Crystal record: Au7Zn2 (P-31m)

Au7Zn2 was modelled from Au7Cu2 (P-31m) by replacing Cu by Ni, then replacing Ni by Zn.

How was it computed?
Structure relaxed by r2SCAN in a DFT program. Relaxed separately: PBEsol and the machine-learned potential SevenNet-l3i5.

Computing times, on virtual CPUs of a shared AMD EPYC server
Method | k-points | One run
r2SCAN | 8×8×5 | 67 s on 1 CPU
PBEsol | 8×8×5 | 70 s on 1 CPU
r2SCAN (second run) | 8×8×5 | 47 s on 1 CPU
HSE06 | 8×8×5 | 2.7 min on 8 CPUs
SevenNet-l3i5 | n/a | under 1 s on 1 CPU
One run is the wall time to compute the 9-atom cell from scratch, at fixed geometry with those k-points, plus any analysis of its bands, orbitals and charges, which differs between methods.

The density of states is a broadened average over interpolated bands, and can be 20% or more from the value at the Fermi level itself.

Where are the atoms?
The crystal is trigonal, P-31m (No. 162), with a = 5.149 Å, c = 6.637 Å. Its sites are Zn 2c (1/3, 2/3, 0); Au 1a (0, 0, 0), 6k (0, 0.3475, 0.321).

What does the calculation predict?
Formation energy (eV/atom): r2SCAN gives −0.091, PBEsol gives −0.095, SevenNet-l3i5 gives −0.114
Volume per atom (Å³): r2SCAN gives 16.93, PBEsol gives 16.43, SevenNet-l3i5 gives 17.43
Bulk modulus (GPa): SevenNet-l3i5 gives 117
Density of states at E_F (states/eV per atom): r2SCAN gives 0.24, PBEsol gives 0.28

It has no band gap in r2SCAN, and the states at the Fermi level are mainly Au s, Au d and Au p. It has none in HSE06 either.

What is known of its stability?
At 0 K, SevenNet-l3i5 finds no imaginary vibration in a supercell of 72 atoms.